Relaxed structures: VFe2Al

In VFe2Al, every V atom was replaced by Cr or Mn. Each began in the structure of VFe2Al, and the atoms and the lattice relaxed within its symmetry.

CrFe2Al (Fm-3m), spin-polarized, relaxed in PBEsol (VASP):
{"group": "Fm-3m", "cell": {"a": 5.596}, "sites": [["Al", "4a", 0, 0, 0], ["Cr", "4b", 0, 0, 0.5], ["Fe", "8c", 0.25, 0.25, 0.25]]}

MnFe2Al (Fm-3m), held on the lattice of VFe2Al, spin-polarized, relaxed in PBEsol (VASP):
{"group": "Fm-3m", "cell": {"a": 5.64}, "sites": [["Al", "4a", 0, 0, 0], ["Fe", "8c", 0.25, 0.25, 0.25], ["Mn", "4b", 0, 0, 0.5]]}

MnFe2Al (Fm-3m), held on the lattice of VFe2Al, spin-polarized, relaxed in PBE (Quantum ESPRESSO):
{"group": "Fm-3m", "cell": {"a": 5.702}, "sites": [["Al", "4a", 0, 0, 0], ["Fe", "8c", 0.25, 0.25, 0.25], ["Mn", "4b", 0, 0, 0.5]]}
